Crystal record: SrIrCoAs2 (P3221)

The starting structure is that of SrIr2P2 (P3221), with the Ir on one of its sites replaced by Co, and P replaced by As.

VASP relaxed the atoms and the lattice in PBE, with PBE PAW potentials (Co, As, Sr_sv, Ir), a 520 eV cutoff, Gaussian smearing of 0.1 eV and 5×5×4 k-points along the computed cell's own vectors. The spins are collinear and spin–orbit coupling is left out, so no moment has an orbital part. An atom's moment is the part within a sphere round it, so the atoms' moments needn't add up to the cell's.

Computing times, on virtual CPUs of a shared server
Method | k-points | Work | Runs | Total CPU time
PBE (VASP) | 5×5×4 | 1 cell of 15 atoms, relaxed | 3 | 62 min
A total includes any relaxation, mostly from another method's geometry, and further runs for band edges, spin states, other properties or references, whose cells and meshes can differ.

The PBE formation energy is against the pure elements, each relaxed by the same method, and has no fitted corrections. In a test on known compounds, such values lay typically 0.05 eV per atom from measured enthalpies, and over 0.18 in one case of ten. It doesn't show whether the crystal is stable against other compounds.

The crystal is trigonal, P3221 (No. 154), with a = 6.813 Å, c = 7.286 Å. These and the sites are of the conventional cell, and the computed one has 15 atoms.

Element | Site | Position | Spin moment in PBE (μB)
Co | 3a | 0, 0.5237, 1/3 | 0.00
As | 6c | 0.1285, 0.3604, 0.1274 | 0.00
Sr | 3b | 0.6090, 0, 0.1667 | 0.00
Ir | 3b | 0.1312, 0, 0.1667 | 0.00

Property | Method and value
Net spin moment of the 15-atom cell | PBE gives 0.00 μB
Formation energy | PBE gives −0.602 eV/atom
Volume | PBE gives 19.53 Å³ per atom

In PBE the state given has no atom with a moment of 0.1 μB or more, and no gap or one of under 0.1 eV. Its spins started with sizes of 2.5 μB on Co. The crystal was first relaxed from a start with parallel spins, and one other pattern of signs was then tried at that geometry. That ended with much the same moments as the first. An order that wasn't tried may lie lower. The relaxation kept the symmetry of the atoms and their starting spins. Any distortions of under 0.02 Å were then averaged out.